Tetragonal Ti6PdPt from first principles

Ti6PdPt was derived from Ti3Pt (Pm-3n) by making a 2 + 2 superlattice of Pt and Pd (001) planes.

r2SCAN: meta-GGA DFT (VASP), gave the structure
PBEsol: plane-wave DFT (GPAW), relaxed for itself
MACE-MPA-0: machine-learned potential, relaxed for itself
optB86b-vdW: plane-wave DFT (VASP), at the r2SCAN geometry

Computing times, on virtual CPUs of a shared Intel Xeon server
Method | k-points | One run
r2SCAN (VASP) | 7×7×4 | not given
r2SCAN (GPAW) | 7×7×4 | 8.9 min on 8 CPUs
PBEsol (GPAW) | 7×7×4 | 3.4 min on 8 CPUs
optB86b-vdW (VASP) | 7×7×4 | not given
MACE-MPA-0 | n/a | under 1 s on 1 CPU
One run is the wall time to compute the 16-atom cell from scratch, at fixed geometry with those k-points, plus any analysis of its bands, orbitals and charges, which differs between methods.

The density of states is a broadened average over interpolated bands, and can be 20% or more from the value at the Fermi level itself.

The crystal is tetragonal (P-4m2). Its primitive cell in extended XYZ format, in Å:
16
Lattice="5.0329 0 0 0 5.0329 0 0 0 10.0784" pbc="T T T"
Ti 3.778 0 2.538
Ti 3.773 0 7.541
Ti 1.255 0 2.538
Ti 1.26 0 7.541
Ti 2.516 1.262 10.06
Ti 2.516 1.256 5.057
Ti 2.516 3.771 10.06
Ti 2.516 3.777 5.057
Ti 0 2.516 3.779
Ti 0 2.516 8.819
Ti 0 2.516 1.26
Ti 0 2.516 6.299
Pd 0 0 0.001
Pd 2.516 2.516 2.519
Pt 0 0 5.039
Pt 2.516 2.516 7.559

Property | Method and value
Formation energy (eV/atom) | r2SCAN gives −0.524, PBEsol gives −0.516, MACE-MPA-0 gives −0.510
Volume per atom (Å³) | r2SCAN gives 15.96, PBEsol gives 15.53, MACE-MPA-0 gives 16.02
Bulk modulus (GPa) | MACE-MPA-0 gives 167
Density of states within 0.4 eV of E_F (states/eV per atom) | r2SCAN gives 1.21, PBEsol gives 1.27, optB86b-vdW gives 1.32

It has no band gap in r2SCAN, and the states at the Fermi level are mainly Ti d. The force field EAM disagrees on the volume per atom, giving 17.37 Å³.

At 0 K, MACE-MPA-0 finds no imaginary vibration in a supercell of 64 atoms.